Relaxed structures: C18H8N4O2

A uniaxial stress strained C18H8N4O2 along [100]. Positive strain is tensile. The atoms and the rest of the lattice relaxed, so that the only stress is the imposed one.

C18H8N4O2 (C2/m), relaxed in r2SCAN+D3(BJ)-ATM:
{"group": "C2/m", "cell": {"a": 10.388, "b": 15.988, "c": 3.738, "beta": 94.34}, "sites": [["C", "4i", 0.1276, 0.5, 0.7059], ["C", "8j", 0.0601, 0.1279, 0.6032], ["C", "8j", 0.0609, 0.2699, 0.6014], ["C", "8j", 0.0615, 0.4208, 0.5992], ["C", "8j", 0.1207, 0.3463, 0.6981], ["H", "8j", 0.1071, 0.0697, 0.6856], ["H", "8j", 0.2124, 0.3451, 0.8563], ["N", "8j", 0.12, 0.1971, 0.7046], ["O", "4i", 0.2329, 0.5, 0.8781]]}

C18H8N4O2 (C2/m), -2% uniaxial strain along [100], relaxed in r2SCAN+D3(BJ):
{"group": "C2/m", "cell": {"a": 10.134, "b": 15.947, "c": 3.782, "beta": 93.52}, "sites": [["C", "4i", 0.1289, 0.5, 0.7072], ["C", "8j", 0.0603, 0.127, 0.6053], ["C", "8j", 0.0612, 0.2694, 0.6031], ["C", "8j", 0.062, 0.4206, 0.6003], ["C", "8j", 0.1216, 0.346, 0.701], ["H", "8j", 0.1074, 0.0687, 0.6898], ["H", "8j", 0.2136, 0.3447, 0.8618], ["N", "8j", 0.1205, 0.1964, 0.7082], ["O", "4i", 0.2357, 0.5, 0.879]]}

C18H8N4O2 (C2/m), -2% uniaxial strain along [100], relaxed in rVV10:
{"group": "C2/m", "cell": {"a": 10.109, "b": 15.964, "c": 3.802, "beta": 93.53}, "sites": [["C", "4i", 0.13, 0.5, 0.7066], ["C", "8j", 0.0604, 0.1247, 0.6068], ["C", "8j", 0.0616, 0.2681, 0.604], ["C", "8j", 0.0625, 0.4202, 0.6006], ["C", "8j", 0.1224, 0.3451, 0.7018], ["H", "8j", 0.1075, 0.0661, 0.6932], ["H", "8j", 0.2151, 0.3436, 0.8644], ["N", "8j", 0.1212, 0.1945, 0.7111], ["O", "4i", 0.2386, 0.5, 0.8781]]}

C18H8N4O2 (C2/m), -2% uniaxial strain along [100], relaxed in r2SCAN+D3(BJ)-ATM:
{"group": "C2/m", "cell": {"a": 10.182, "b": 15.993, "c": 3.799, "beta": 93.72}, "sites": [["C", "4i", 0.1283, 0.5, 0.7074], ["C", "8j", 0.0601, 0.128, 0.6049], ["C", "8j", 0.061, 0.27, 0.6029], ["C", "8j", 0.0617, 0.4208, 0.6003], ["C", "8j", 0.1211, 0.3464, 0.7007], ["H", "8j", 0.1071, 0.0698, 0.6888], ["H", "8j", 0.2129, 0.3451, 0.861], ["N", "8j", 0.1201, 0.1972, 0.7077], ["O", "4i", 0.2345, 0.5, 0.8796]]}

C18H8N4O2 (C2/m), -1% uniaxial strain along [100], relaxed in r2SCAN+D3(BJ):
{"group": "C2/m", "cell": {"a": 10.237, "b": 15.96, "c": 3.748, "beta": 93.77}, "sites": [["C", "4i", 0.1285, 0.5, 0.7064], ["C", "8j", 0.0603, 0.1273, 0.6044], ["C", "8j", 0.0611, 0.2695, 0.6023], ["C", "8j", 0.0619, 0.4207, 0.5997], ["C", "8j", 0.1214, 0.3461, 0.6995], ["H", "8j", 0.1074, 0.069, 0.688], ["H", "8j", 0.2134, 0.3448, 0.8592], ["N", "8j", 0.1204, 0.1966, 0.7067], ["O", "4i", 0.2347, 0.5, 0.8783]]}

C18H8N4O2 (C2/m), -1% uniaxial strain along [100], relaxed in rVV10:
{"group": "C2/m", "cell": {"a": 10.211, "b": 15.955, "c": 3.77, "beta": 93.77}, "sites": [["C", "4i", 0.1296, 0.5, 0.7055], ["C", "8j", 0.0604, 0.1245, 0.606], ["C", "8j", 0.0615, 0.2679, 0.6032], ["C", "8j", 0.0624, 0.4201, 0.6], ["C", "8j", 0.1222, 0.345, 0.7004], ["H", "8j", 0.1075, 0.0658, 0.6919], ["H", "8j", 0.2148, 0.3436, 0.8618], ["N", "8j", 0.1211, 0.1944, 0.7095], ["O", "4i", 0.2378, 0.5, 0.8765]]}

C18H8N4O2 (C2/m), -1% uniaxial strain along [100], relaxed in r2SCAN+D3(BJ)-ATM:
{"group": "C2/m", "cell": {"a": 10.286, "b": 15.994, "c": 3.766, "beta": 94.02}, "sites": [["C", "4i", 0.128, 0.5, 0.7067], ["C", "8j", 0.0601, 0.128, 0.6041], ["C", "8j", 0.0609, 0.27, 0.6021], ["C", "8j", 0.0616, 0.4208, 0.5997], ["C", "8j", 0.1209, 0.3464, 0.6994], ["H", "8j", 0.1071, 0.0698, 0.6871], ["H", "8j", 0.2127, 0.3451, 0.8586], ["N", "8j", 0.1201, 0.1972, 0.7062], ["O", "4i", 0.2338, 0.5, 0.8789]]}

C18H8N4O2 (C2/m), +1% uniaxial strain along [100], relaxed in r2SCAN+D3(BJ):
{"group": "C2/m", "cell": {"a": 10.443, "b": 15.954, "c": 3.696, "beta": 94.5}, "sites": [["C", "4i", 0.1277, 0.5, 0.7054], ["C", "8j", 0.0602, 0.1272, 0.6027], ["C", "8j", 0.061, 0.2694, 0.6009], ["C", "8j", 0.0615, 0.4206, 0.5988], ["C", "8j", 0.1209, 0.346, 0.6972], ["H", "8j", 0.1074, 0.0688, 0.6848], ["H", "8j", 0.2127, 0.3448, 0.8549], ["N", "8j", 0.1203, 0.1964, 0.7036], ["O", "4i", 0.233, 0.5, 0.8778]]}

C18H8N4O2 (C2/m), +1% uniaxial strain along [100], relaxed in rVV10:
{"group": "C2/m", "cell": {"a": 10.417, "b": 15.957, "c": 3.715, "beta": 94.66}, "sites": [["C", "4i", 0.1289, 0.5, 0.705], ["C", "8j", 0.0605, 0.1246, 0.6043], ["C", "8j", 0.0614, 0.268, 0.602], ["C", "8j", 0.0621, 0.4201, 0.5993], ["C", "8j", 0.1219, 0.345, 0.6985], ["H", "8j", 0.1079, 0.0659, 0.6884], ["H", "8j", 0.2144, 0.3436, 0.8582], ["N", "8j", 0.1212, 0.1944, 0.7066], ["O", "4i", 0.2362, 0.5, 0.877]]}

C18H8N4O2 (C2/m), +1% uniaxial strain along [100], relaxed in r2SCAN+D3(BJ)-ATM:
{"group": "C2/m", "cell": {"a": 10.493, "b": 15.987, "c": 3.714, "beta": 94.73}, "sites": [["C", "4i", 0.1272, 0.5, 0.7056], ["C", "8j", 0.0601, 0.1279, 0.6024], ["C", "8j", 0.0608, 0.2699, 0.6008], ["C", "8j", 0.0613, 0.4208, 0.5989], ["C", "8j", 0.1205, 0.3463, 0.6971], ["H", "8j", 0.1071, 0.0696, 0.684], ["H", "8j", 0.212, 0.3451, 0.8543], ["N", "8j", 0.1199, 0.197, 0.7031], ["O", "4i", 0.232, 0.5, 0.8783]]}

C18H8N4O2 (C2/m), +2% uniaxial strain along [100], relaxed in r2SCAN+D3(BJ):
{"group": "C2/m", "cell": {"a": 10.546, "b": 15.941, "c": 3.673, "beta": 94.93}, "sites": [["C", "4i", 0.1275, 0.5, 0.7045], ["C", "8j", 0.0602, 0.1269, 0.6021], ["C", "8j", 0.0609, 0.2693, 0.6004], ["C", "8j", 0.0614, 0.4206, 0.5983], ["C", "8j", 0.1207, 0.3459, 0.6962], ["H", "8j", 0.1074, 0.0685, 0.6837], ["H", "8j", 0.2124, 0.3447, 0.8529], ["N", "8j", 0.1201, 0.1962, 0.7023], ["O", "4i", 0.2324, 0.5, 0.8765]]}

C18H8N4O2 (C2/m), +2% uniaxial strain along [100], relaxed in rVV10:
{"group": "C2/m", "cell": {"a": 10.52, "b": 15.954, "c": 3.692, "beta": 95.06}, "sites": [["C", "4i", 0.1285, 0.5, 0.7046], ["C", "8j", 0.0605, 0.1245, 0.6034], ["C", "8j", 0.0614, 0.2679, 0.6013], ["C", "8j", 0.062, 0.4201, 0.5989], ["C", "8j", 0.1217, 0.345, 0.6974], ["H", "8j", 0.108, 0.0658, 0.6864], ["H", "8j", 0.2141, 0.3436, 0.8561], ["N", "8j", 0.1212, 0.1943, 0.7049], ["O", "4i", 0.2353, 0.5, 0.877]]}

C18H8N4O2 (C2/m), +2% uniaxial strain along [100], relaxed in r2SCAN+D3(BJ)-ATM:
{"group": "C2/m", "cell": {"a": 10.597, "b": 15.98, "c": 3.691, "beta": 95.11}, "sites": [["C", "4i", 0.1268, 0.5, 0.7051], ["C", "8j", 0.06, 0.1277, 0.6017], ["C", "8j", 0.0607, 0.2698, 0.6002], ["C", "8j", 0.0611, 0.4207, 0.5985], ["C", "8j", 0.1202, 0.3462, 0.6961], ["H", "8j", 0.107, 0.0695, 0.6826], ["H", "8j", 0.2116, 0.345, 0.8523], ["N", "8j", 0.1198, 0.1969, 0.7017], ["O", "4i", 0.2312, 0.5, 0.8779]]}

C18H8N4O2 (C2/m), +2% uniaxial strain along [100], other dimensions held, relaxed in r2SCAN+D3(BJ):
{"group": "C2/m", "cell": {"a": 10.548, "b": 15.956, "c": 3.72, "beta": 94.17}, "sites": [["C", "4i", 0.1262, 0.5, 0.7036], ["C", "8j", 0.0596, 0.1272, 0.6012], ["C", "8j", 0.0603, 0.2694, 0.5996], ["C", "8j", 0.0608, 0.4206, 0.5978], ["C", "8j", 0.1195, 0.346, 0.695], ["H", "8j", 0.1063, 0.0688, 0.6816], ["H", "8j", 0.2104, 0.3449, 0.8504], ["N", "8j", 0.1191, 0.1964, 0.7007], ["O", "4i", 0.23, 0.5, 0.8749]]}

C18H8N4O2 (C2/m), +2% uniaxial strain along [100], other dimensions held, relaxed in rVV10:
{"group": "C2/m", "cell": {"a": 10.522, "b": 15.949, "c": 3.739, "beta": 94.18}, "sites": [["C", "4i", 0.1272, 0.5, 0.7034], ["C", "8j", 0.0598, 0.1244, 0.6028], ["C", "8j", 0.0607, 0.2678, 0.6006], ["C", "8j", 0.0613, 0.4201, 0.5982], ["C", "8j", 0.1204, 0.3449, 0.696], ["H", "8j", 0.1066, 0.0656, 0.6851], ["H", "8j", 0.2119, 0.3436, 0.8533], ["N", "8j", 0.1199, 0.1942, 0.7038], ["O", "4i", 0.2328, 0.5, 0.8746]]}

C18H8N4O2 (C2/m), +2% uniaxial strain along [100], other dimensions held, relaxed in r2SCAN+D3(BJ)-ATM:
{"group": "C2/m", "cell": {"a": 10.598, "b": 15.987, "c": 3.739, "beta": 94.42}, "sites": [["C", "4i", 0.1257, 0.5, 0.7039], ["C", "8j", 0.0595, 0.1279, 0.601], ["C", "8j", 0.0601, 0.2698, 0.5996], ["C", "8j", 0.0606, 0.4207, 0.5979], ["C", "8j", 0.1191, 0.3463, 0.695], ["H", "8j", 0.106, 0.0696, 0.6811], ["H", "8j", 0.2097, 0.3452, 0.8499], ["N", "8j", 0.1187, 0.197, 0.7006], ["O", "4i", 0.2291, 0.5, 0.8754]]}
